Relaxed structures: TiOBr

In a sheet of TiOBr, every Ti atom was replaced by V or Cr. Each began in the structure of TiOBr, and the atoms and the in-plane lattice relaxed within its symmetry.

A sheet of TiOBr, relaxed in PBEsol (Quantum ESPRESSO):
6
Lattice="3.3358 0 0 0 3.9988 0 0 0 18.1756" pbc="T T F"
Br 1.668 1.999 6.522
O 0 0 8.525
Ti 0 1.999 8.467
Ti 1.668 0 9.709
O 1.668 1.999 9.65
Br 0 0 11.653

A sheet of VOBr, spin-polarized, relaxed in PBEsol (Quantum ESPRESSO):
6
Lattice="3.3643 0 0 0 3.8362 0 0 0 18.0889" pbc="T T F"
Br 1.682 1.918 6.424
V 0 1.918 8.258
O 0 0 8.616
O 1.682 1.918 9.472
V 1.682 0 9.83
Br 0 0 11.665

A sheet of CrOBr, spin-polarized, relaxed in PBEsol (Quantum ESPRESSO):
6
Lattice="3.2571 0 0 0 3.8347 0 0 0 17.7951" pbc="T T F"
Br 1.629 1.917 6.238
Cr 0 1.917 8.071
O 0 0 8.504
O 1.629 1.917 9.291
Cr 1.629 0 9.725
Br 0 0 11.558

A sheet of VOBr, held on the lattice of TiOBr, spin-polarized, relaxed in PBEsol (Quantum ESPRESSO):
6
Lattice="3.3366 0 0 0 3.9992 0 0 0 18.1756" pbc="T T F"
Br 1.668 2 6.491
V 0 2 8.352
O 0 0 8.674
O 1.668 2 9.502
V 1.668 0 9.823
Br 0 0 11.685
